Computed properties of HfGaAl (P4/nmm)

The starting structure is a calculated one from the Alexandria database (agm002035974).

r2SCAN: meta-GGA DFT (our DFT code), gave the structure
PBEsol: plane-wave DFT (our DFT code), relaxed for itself

Computing times, on virtual CPUs of a shared AMD EPYC server
Method | k-points | One run
r2SCAN (our DFT code) | 10×10×6 | 59 s on 1 CPU
PBEsol (our DFT code) | 10×10×6 | 36 s on 1 CPU
r2SCAN-L (VASP) | 10×10×6 | not given
LAK (VASP) | 10×10×6 | not given
HSE06 (our DFT code) | 8×8×5 | 48 s on 4 CPUs
One run is the wall time to compute the 6-atom cell from scratch, at fixed geometry with those k-points, plus any analysis of its bands, orbitals and charges, which differs between methods.

The plasma energy is the unscreened one, from the bands' slopes on the Fermi surface, which was sampled on a fine grid of its own, and not on the k-mesh. It is not the plasmon's energy, which is shifted by transitions between bands. Among metals that have been measured, Drude fits to optical data mostly come within 10% of such values for simple and noble metals. They are up to about 40% lower for transition metals and their compounds, and lower still for strongly correlated ones. The mean over directions is a root mean square. Spin-orbit coupling can matter with Hf: in tests on metals with 5d elements, it lowered the plasma energy by 5% typically and 17% at most. The resistivity is only the part that phonons cause in a perfect, ordered crystal, by the Boltzmann equation with harmonic phonons and no thermal expansion. In tests, half of 74 compounds measured 1.1 to 2 times r2SCAN's value, or 1.2 to 2.1 times PBEsol's, in part from their defects. A quarter measured more, carbides often several times as much, and a few about a third less than was computed. Spin-orbit coupling is left out, and can matter with Hf: in tests with Ta, W, Re, Ir and Pt, leaving it out put the resistivity 4 to 36% low. The mean over directions is the inverse of the mean conductivity, and is near a polycrystal's value.

The crystal is tetragonal, P4/nmm (No. 129, origin choice 1), with a = 3.865 Å, c = 6.958 Å. Its sites are Al 2a (0, 0, 0); Ga 2c (0, 1/2, 0.270); Hf 2c (1/2, 0, 0.340).

At 0 K, r2SCAN finds no imaginary vibration in a supercell of 192 atoms.

Formation energy (eV/atom): r2SCAN gives −0.447, PBEsol gives −0.424
Volume per atom (Å³): r2SCAN gives 17.33, PBEsol gives 17.13
Resistivity from phonons at 300 K (mean over directions), in μΩ cm: r2SCAN gives 22.6, PBEsol gives 22.7
Drude plasma energy (mean over directions), in eV: r2SCAN gives 3.99, PBEsol gives 4.05

It has no band gap in r2SCAN, and the states at the Fermi level are mainly Hf d. It has none in HSE06 either.